Relaxed structures: Hf4C3N

A uniaxial stress strained Hf4C3N along [100]. Positive strain is tensile. Indices refer to the conventional cell of the ordered crystal (Cmmm). On the cubic axes of the simpler crystal in which C and N aren't told apart, [100] is of the type <110>. The atoms and the rest of the lattice relaxed, so that the only stress is the imposed one.

Hf4C3N (Cmmm), -1.5% uniaxial strain along [100], relaxed in PBEsol (VASP):
{"group": "Cmmm", "cell": {"a": 6.38, "b": 9.173, "c": 3.251}, "sites": [["C", "2a", 0, 0, 0], ["C", "4f", 0.25, 0.25, 0.5], ["Hf", "4h", 0.2488, 0, 0.5], ["Hf", "4i", 0, 0.2494, 0], ["N", "2b", 0, 0.5, 0]]}

Hf4C3N (Cmmm), +1.5% uniaxial strain along [100], relaxed in PBEsol (VASP):
{"group": "Cmmm", "cell": {"a": 6.575, "b": 9.137, "c": 3.226}, "sites": [["C", "2a", 0, 0, 0], ["C", "4f", 0.25, 0.25, 0.5], ["Hf", "4h", 0.2476, 0, 0.5], ["Hf", "4i", 0, 0.25, 0], ["N", "2b", 0, 0.5, 0]]}

Hf4C3N (Cmmm), +3% uniaxial strain along [100], relaxed in PBEsol (VASP):
{"group": "Cmmm", "cell": {"a": 6.672, "b": 9.116, "c": 3.215}, "sites": [["C", "2a", 0, 0, 0], ["C", "4f", 0.25, 0.25, 0.5], ["Hf", "4h", 0.2468, 0, 0.5], ["Hf", "4i", 0, 0.2504, 0], ["N", "2b", 0, 0.5, 0]]}

Hf4C3N (Cmmm), +3% uniaxial strain along [100], other dimensions held, relaxed in PBEsol (VASP):
{"group": "Cmmm", "cell": {"a": 6.672, "b": 9.156, "c": 3.238}, "sites": [["C", "2a", 0, 0, 0], ["C", "4f", 0.25, 0.25, 0.5], ["Hf", "4h", 0.2467, 0, 0.5], ["Hf", "4i", 0, 0.2504, 0], ["N", "2b", 0, 0.5, 0]]}
